Relaxed structures: SrTiO3

Shear strain was applied to SrTiO3 between [110] and [001]. The strain is the decrease of the right angle between them, in hundredths of a radian. Only the atoms relaxed in the strained cells.

SrTiO3 (Pm-3m), relaxed in SCAN+rVV10 (VASP):
{"group": "Pm-3m", "cell": {"a": 3.902}, "sites": [["O", "3c", 0, 0.5, 0.5], ["Sr", "1a", 0, 0, 0], ["Ti", "1b", 0.5, 0.5, 0.5]]}

SrTiO3 (Pm-3m), +1.12% shear strain between [110] and [001], relaxed in r2SCAN (our DFT code):
{"group": "C2/m", "cell": {"a": 5.525, "b": 5.525, "c": 3.907, "beta": 90.64}, "sites": [["O", "2b", 0, 0.5, 0], ["O", "4f", 0.25, 0.25, 0.5], ["Sr", "2a", 0, 0, 0], ["Ti", "2d", 0, 0.5, 0.5]]}

SrTiO3 (Pm-3m), +1.12% shear strain between [110] and [001], relaxed in PBEsol (our DFT code):
{"group": "C2/m", "cell": {"a": 5.503, "b": 5.503, "c": 3.891, "beta": 90.64}, "sites": [["O", "2b", 0, 0.5, 0], ["O", "4f", 0.25, 0.25, 0.5], ["Sr", "2a", 0, 0, 0], ["Ti", "2d", 0, 0.5, 0.5]]}

SrTiO3 (Pm-3m), +1.12% shear strain between [110] and [001], relaxed in SCAN+rVV10 (VASP):
{"group": "C2/m", "cell": {"a": 5.518, "b": 5.518, "c": 3.902, "beta": 90.64}, "sites": [["O", "2b", 0, 0.5, 0], ["O", "4f", 0.25, 0.25, 0.5], ["Sr", "2a", 0, 0, 0], ["Ti", "2d", 0, 0.5, 0.5]]}

SrTiO3 (Pm-3m), +1.12% shear strain between [110] and [001], relaxed in r2SCAN+D3(BJ)-ATM (our DFT code):
{"group": "C2/m", "cell": {"a": 5.513, "b": 5.513, "c": 3.899, "beta": 90.64}, "sites": [["O", "2b", 0, 0.5, 0], ["O", "4f", 0.25, 0.25, 0.5], ["Sr", "2a", 0, 0, 0], ["Ti", "2d", 0, 0.5, 0.5]]}

SrTiO3 (Pm-3m), +1.12% shear strain between [110] and [001], relaxed in LDA (SIESTA):
{"group": "C2/m", "cell": {"a": 5.464, "b": 5.464, "c": 3.863, "beta": 90.64}, "sites": [["O", "2b", 0, 0.5, 0], ["O", "4f", 0.25, 0.25, 0.5], ["Sr", "2a", 0, 0, 0], ["Ti", "2d", 0, 0.5, 0.5]]}

SrTiO3 (Pm-3m), +2.25% shear strain between [110] and [001], relaxed in r2SCAN (our DFT code):
{"group": "C2/m", "cell": {"a": 5.526, "b": 5.525, "c": 3.907, "beta": 91.29}, "sites": [["O", "2b", 0, 0.5, 0], ["O", "4f", 0.25, 0.25, 0.5], ["Sr", "2a", 0, 0, 0], ["Ti", "2d", 0, 0.5, 0.5]]}

SrTiO3 (Pm-3m), +2.25% shear strain between [110] and [001], relaxed in SCAN+rVV10 (VASP):
{"group": "C2/m", "cell": {"a": 5.518, "b": 5.518, "c": 3.902, "beta": 91.29}, "sites": [["O", "2b", 0, 0.5, 0], ["O", "4f", 0.25, 0.25, 0.5], ["Sr", "2a", 0, 0, 0], ["Ti", "2d", 0, 0.5, 0.5]]}

SrTiO3 (Pm-3m), +2.25% shear strain between [110] and [001], relaxed in r2SCAN+D3(BJ)-ATM (our DFT code):
{"group": "C2/m", "cell": {"a": 5.514, "b": 5.513, "c": 3.899, "beta": 91.29}, "sites": [["O", "2b", 0, 0.5, 0], ["O", "4f", 0.25, 0.25, 0.5], ["Sr", "2a", 0, 0, 0], ["Ti", "2d", 0, 0.5, 0.5]]}

SrTiO3 (Pm-3m), +2.25% shear strain between [110] and [001], relaxed in LDA (SIESTA):
{"group": "C2/m", "cell": {"a": 5.464, "b": 5.464, "c": 3.864, "beta": 91.29}, "sites": [["O", "2b", 0, 0.5, 0], ["O", "4f", 0.25, 0.25, 0.5], ["Sr", "2a", 0, 0, 0], ["Ti", "2d", 0, 0.5, 0.5]]}

SrTiO3 (Pm-3m), +3.38% shear strain between [110] and [001], relaxed in r2SCAN (our DFT code):
{"group": "C2/m", "cell": {"a": 5.526, "b": 5.525, "c": 3.908, "beta": 91.94}, "sites": [["O", "2b", 0, 0.5, 0], ["O", "4f", 0.25, 0.25, 0.5], ["Sr", "2a", 0, 0, 0], ["Ti", "2d", 0, 0.5, 0.5]]}

SrTiO3 (Pm-3m), +3.38% shear strain between [110] and [001], relaxed in PBEsol (our DFT code):
{"group": "C2/m", "cell": {"a": 5.504, "b": 5.503, "c": 3.892, "beta": 91.94}, "sites": [["O", "2b", 0, 0.5, 0], ["O", "4f", 0.25, 0.25, 0.5], ["Sr", "2a", 0, 0, 0], ["Ti", "2d", 0, 0.5, 0.5]]}

SrTiO3 (Pm-3m), +3.38% shear strain between [110] and [001], relaxed in SCAN+rVV10 (VASP):
{"group": "C2/m", "cell": {"a": 5.518, "b": 5.518, "c": 3.902, "beta": 91.94}, "sites": [["O", "2b", 0, 0.5, 0], ["O", "4f", 0.25, 0.25, 0.5], ["Sr", "2a", 0, 0, 0], ["Ti", "2d", 0, 0.5, 0.5]]}

SrTiO3 (Pm-3m), +3.38% shear strain between [110] and [001], relaxed in r2SCAN+D3(BJ)-ATM (our DFT code):
{"group": "C2/m", "cell": {"a": 5.514, "b": 5.513, "c": 3.899, "beta": 91.94}, "sites": [["O", "2b", 0, 0.5, 0], ["O", "4f", 0.25, 0.25, 0.5], ["Sr", "2a", 0, 0, 0], ["Ti", "2d", 0, 0.5, 0.5]]}

SrTiO3 (Pm-3m), +3.38% shear strain between [110] and [001], relaxed in LDA (SIESTA):
{"group": "C2/m", "cell": {"a": 5.464, "b": 5.464, "c": 3.864, "beta": 91.94}, "sites": [["O", "2b", 0, 0.5, 0], ["O", "4f", 0.25, 0.25, 0.5], ["Sr", "2a", 0, 0, 0], ["Ti", "2d", 0, 0.5, 0.5]]}
